Relaxed structures: ZrPtS2Se2

In ZrPtS2Se2, one Se atom in 8 was replaced by As or Bi. All runs used one cell of 24 atoms, in which the atoms and the lattice relaxed.

ZrPtS2Se2 (P-3m1), relaxed in r2SCAN+D3(BJ) (our DFT code):
{"group": "P-3m1", "cell": {"a": 3.684, "c": 11.398}, "sites": [["Pt", "1b", 0, 0, 0.5], ["S", "2d", "1/3", "2/3", 0.8739], ["Se", "2d", "1/3", "2/3", 0.3842], ["Zr", "1a", 0, 0, 0]]}

ZrPtS2Se2 (P-3m1), relaxed in rVV10 (our DFT code):
{"group": "P-3m1", "cell": {"a": 3.742, "c": 11.352}, "sites": [["Pt", "1b", 0, 0, 0.5], ["S", "2d", "1/3", "2/3", 0.8726], ["Se", "2d", "1/3", "2/3", 0.3805], ["Zr", "1a", 0, 0, 0]]}

ZrPtS2Se2 (P-3m1), relaxed in HSE06+D3(BJ) (VASP):
{"group": "P-3m1", "cell": {"a": 3.641, "c": 10.919}, "sites": [["Pt", "1b", 0, 0, 0.5], ["S", "2d", "1/3", "2/3", 0.1314], ["Se", "2d", "1/3", "2/3", 0.6199], ["Zr", "1a", 0, 0, 0]]}

As substituting for Se in ZrPtS2Se2 (P-3m1), 1 in 8, relaxed in r2SCAN+D3(BJ) (our DFT code):
{"group": "P3m1", "cell": {"a": 7.391, "c": 11.185}, "sites": [["As", "1a", 0, 0, 0.387], ["Pt", "1c", "2/3", "1/3", 0.4944], ["Pt", "3d", 0.1675, 0.335, 0.4944], ["S", "1a", 0, 0, 0.8744], ["S", "1b", "1/3", "2/3", 0.1302], ["S", "3d", 0.331, 0.1655, 0.1325], ["S", "3d", 0.5007, 0.0015, 0.8757], ["Se", "1b", "1/3", "2/3", 0.6252], ["Se", "3d", 0.0016, 0.5008, 0.379], ["Se", "3d", 0.3316, 0.1658, 0.6108], ["Zr", "1c", "2/3", "1/3", 0.0046], ["Zr", "3d", 0.1667, 0.3334, 0.0024]]}

As substituting for Se in ZrPtS2Se2 (P-3m1), 1 in 8, relaxed in rVV10 (our DFT code):
{"group": "P3m1", "cell": {"a": 7.5, "c": 11.193}, "sites": [["As", "1a", 0, 0, 0.3828], ["Pt", "1c", "2/3", "1/3", 0.495], ["Pt", "3d", 0.1675, 0.3349, 0.4946], ["S", "1a", 0, 0, 0.8731], ["S", "1b", "1/3", "2/3", 0.1309], ["S", "3d", 0.331, 0.1655, 0.1332], ["S", "3d", 0.5006, 0.0012, 0.8743], ["Se", "1b", "1/3", "2/3", 0.6297], ["Se", "3d", 0.0015, 0.5007, 0.376], ["Se", "3d", 0.3315, 0.1658, 0.6147], ["Zr", "1c", "2/3", "1/3", 0.0035], ["Zr", "3d", 0.1666, 0.3333, 0.0021]]}

As substituting for Se in ZrPtS2Se2 (P-3m1), 1 in 8, relaxed in HSE06+D3(BJ) (VASP):
{"group": "P3m1", "cell": {"a": 7.31, "c": 10.626}, "sites": [["As", "1a", 0, 0, 0.3808], ["Pt", "1c", "2/3", "1/3", 0.4946], ["Pt", "3d", 0.1677, 0.3354, 0.4948], ["S", "1a", 0, 0, 0.867], ["S", "1b", "1/3", "2/3", 0.1361], ["S", "3d", 0.329, 0.1645, 0.1396], ["S", "3d", 0.5014, 0.0028, 0.8692], ["Se", "1b", "1/3", "2/3", 0.6291], ["Se", "3d", 0.0016, 0.5008, 0.3749], ["Se", "3d", 0.3314, 0.1657, 0.6154], ["Zr", "1c", "2/3", "1/3", 0.0056], ["Zr", "3d", 0.1667, 0.3333, 0.0017]]}

Bi substituting for Se in ZrPtS2Se2 (P-3m1), 1 in 8, relaxed in r2SCAN+D3(BJ) (our DFT code):
{"group": "P3m1", "cell": {"a": 7.384, "c": 11.477}, "sites": [["Bi", "1a", 0, 0, 0.3598], ["Pt", "1c", "2/3", "1/3", 0.501], ["Pt", "3d", 0.1708, 0.3416, 0.503], ["S", "1a", 0, 0, 0.8736], ["S", "1b", "1/3", "2/3", 0.1239], ["S", "3d", 0.3315, 0.1657, 0.125], ["S", "3d", 0.5005, 0.001, 0.8743], ["Se", "1b", "1/3", "2/3", 0.64], ["Se", "3d", 0.0021, 0.5011, 0.3872], ["Se", "3d", 0.3296, 0.1648, 0.613], ["Zr", "1c", "2/3", "1/3", 0.0001], ["Zr", "3d", 0.167, 0.3341, 0.998]]}

Bi substituting for Se in ZrPtS2Se2 (P-3m1), 1 in 8, relaxed in rVV10 (our DFT code):
{"group": "P3m1", "cell": {"a": 7.488, "c": 11.509}, "sites": [["Bi", "1a", 0, 0, 0.3556], ["Pt", "1c", "2/3", "1/3", 0.5016], ["Pt", "3d", 0.1707, 0.3414, 0.5036], ["S", "1a", 0, 0, 0.8725], ["S", "1b", "1/3", "2/3", 0.1246], ["S", "3d", 0.3317, 0.1659, 0.1255], ["S", "3d", 0.5003, 0.0006, 0.8729], ["Se", "1b", "1/3", "2/3", 0.6435], ["Se", "3d", 0.0019, 0.501, 0.3842], ["Se", "3d", 0.3298, 0.1649, 0.6171], ["Zr", "1c", "2/3", "1/3", 0.9994], ["Zr", "3d", 0.1671, 0.3342, 0.9977]]}
